PtRu3Ni2Si3 (Amm2)

PtRu3Ni2Si3 was modelled from PtPd3Ni2Si3 (Amm2; itself made from PdNiSi by substitution) by replacing Pd by Ru.

Method
PBEsol: plane-wave DFT (VASP), gave the structure
MACE-MPA-0: machine-learned potential, relaxed for itself

Computing times, on virtual CPUs of a shared server
Method | k-points | One run
PBEsol (VASP) | 9×6×6 | 2.6 min on 1 CPU
MACE-MPA-0 | n/a | under 1 s on 1 CPU
One run is the wall time to compute the 9-atom cell from scratch, at fixed geometry with those k-points, plus any analysis of its bands, orbitals and charges, which differs between methods.

The density of states is a broadened average over interpolated bands, and can be 20% or more from the value at the Fermi level itself. The properties listed below are for a state with no moment on Ni.

Structure
data_PtRu3Ni2Si3
_symmetry_space_group_name_H-M 'Amm2'
_symmetry_Int_Tables_number 38
_cell_length_a 3.75
_cell_length_b 9.969
_cell_length_c 5.989
_cell_angle_alpha 90
_cell_angle_beta 90
_cell_angle_gamma 90
loop_
_atom_site_label
_atom_site_fract_x
_atom_site_fract_y
_atom_site_fract_z
Si1 0 0.3257 0.0097
Si2 0.5 0 0.9884
Ni1 0 0.3778 0.366
Ru1 0.5 0 0.5904
Ru2 0.5 0.2135 0.2102
Pt1 0 0 0.2492

Properties
Property | Method and value
Formation energy (eV/atom) | PBEsol gives −0.553, MACE-MPA-0 gives −0.503
Volume per atom (Å³) | PBEsol gives 12.44, MACE-MPA-0 gives 12.64
Bulk modulus (GPa) | MACE-MPA-0 gives 220
Density of states within 0.4 eV of E_F (states/eV per atom) | PBEsol gives 0.67

It has no band gap in PBEsol, and the states at the Fermi level are mainly Ru d and Ni d.

Stability
At 0 K, MACE-MPA-0 finds no imaginary vibration in a supercell of 72 atoms.